Relaxed structures: HfZrN

In HfZrN, one N atom in 8 (next to 4 Hf and 2 Zr) was replaced by B, C or O. All runs used one cell of 24 atoms, in which the atoms and the lattice relaxed.

B substituting for N (next to 4 Hf and 2 Zr) in HfZrN (Cmmm), 1 in 8, relaxed in r2SCAN:
{"group": "Immm", "cell": {"a": 7.549, "b": 7.703, "c": 13.242}, "sites": [["B", "2d", 0, 0.5, 0], ["Hf", "8m", 0.2042, 0.5, 0.376], ["Hf", "8m", 0.2062, 0.5, 0.1319], ["N", "2b", 0, 0.5, 0.5], ["N", "4i", 0, 0, 0.1277], ["N", "4i", 0, 0, 0.3773], ["N", "4j", 0, 0.5, 0.2526], ["Zr", "4g", 0, 0.1979, 0], ["Zr", "4h", 0, 0.2045, 0.5], ["Zr", "8l", 0, 0.2033, 0.2511]]}

B substituting for N (next to 4 Hf and 2 Zr) in HfZrN (Cmmm), 1 in 8, relaxed in PBEsol:
{"group": "Immm", "cell": {"a": 7.507, "b": 7.638, "c": 13.135}, "sites": [["B", "2d", 0, 0.5, 0], ["Hf", "8m", 0.2041, 0.5, 0.376], ["Hf", "8m", 0.2067, 0.5, 0.1317], ["N", "2b", 0, 0.5, 0.5], ["N", "4i", 0, 0, 0.1277], ["N", "4i", 0, 0, 0.3767], ["N", "4j", 0, 0.5, 0.2526], ["Zr", "4g", 0, 0.1976, 0], ["Zr", "4h", 0, 0.2041, 0.5], ["Zr", "8l", 0, 0.2037, 0.2509]]}

C substituting for N (next to 4 Hf and 2 Zr) in HfZrN (Cmmm), 1 in 8, relaxed in r2SCAN:
{"group": "Immm", "cell": {"a": 7.542, "b": 7.675, "c": 13.155}, "sites": [["C", "2d", 0, 0.5, 0], ["Hf", "8m", 0.2043, 0.5, 0.1274], ["Hf", "8m", 0.2043, 0.5, 0.3754], ["N", "2b", 0, 0.5, 0.5], ["N", "4i", 0, 0, 0.1263], ["N", "4i", 0, 0, 0.3764], ["N", "4j", 0, 0.5, 0.2506], ["Zr", "4g", 0, 0.2026, 0], ["Zr", "4h", 0, 0.2049, 0.5], ["Zr", "8l", 0, 0.2036, 0.2509]]}

C substituting for N (next to 4 Hf and 2 Zr) in HfZrN (Cmmm), 1 in 8, relaxed in PBEsol:
{"group": "Immm", "cell": {"a": 7.499, "b": 7.612, "c": 13.05}, "sites": [["C", "2d", 0, 0.5, 0], ["Hf", "8m", 0.2044, 0.5, 0.3754], ["Hf", "8m", 0.2045, 0.5, 0.1272], ["N", "2b", 0, 0.5, 0.5], ["N", "4i", 0, 0, 0.1263], ["N", "4i", 0, 0, 0.376], ["N", "4j", 0, 0.5, 0.2507], ["Zr", "4g", 0, 0.2024, 0], ["Zr", "4h", 0, 0.2045, 0.5], ["Zr", "8l", 0, 0.2039, 0.2507]]}

O substituting for N (next to 4 Hf and 2 Zr) in HfZrN (Cmmm), 1 in 8, relaxed in r2SCAN:
{"group": "Immm", "cell": {"a": 7.522, "b": 7.673, "c": 13.098}, "sites": [["Hf", "8m", 0.2037, 0.5, 0.3747], ["Hf", "8m", 0.2071, 0.5, 0.1265], ["N", "2b", 0, 0.5, 0.5], ["N", "4i", 0, 0, 0.1236], ["N", "4i", 0, 0, 0.3742], ["N", "4j", 0, 0.5, 0.2504], ["O", "2d", 0, 0.5, 0], ["Zr", "4g", 0, 0.2035, 0], ["Zr", "4h", 0, 0.2032, 0.5], ["Zr", "8l", 0, 0.2042, 0.2489]]}

O substituting for N (next to 4 Hf and 2 Zr) in HfZrN (Cmmm), 1 in 8, relaxed in PBEsol:
{"group": "Immm", "cell": {"a": 7.479, "b": 7.607, "c": 12.994}, "sites": [["Hf", "8m", 0.204, 0.5, 0.3747], ["Hf", "8m", 0.2071, 0.5, 0.1263], ["N", "2b", 0, 0.5, 0.5], ["N", "4i", 0, 0, 0.1237], ["N", "4i", 0, 0, 0.3743], ["N", "4j", 0, 0.5, 0.2503], ["O", "2d", 0, 0.5, 0], ["Zr", "4g", 0, 0.2036, 0], ["Zr", "4h", 0, 0.2035, 0.5], ["Zr", "8l", 0, 0.2042, 0.2491]]}
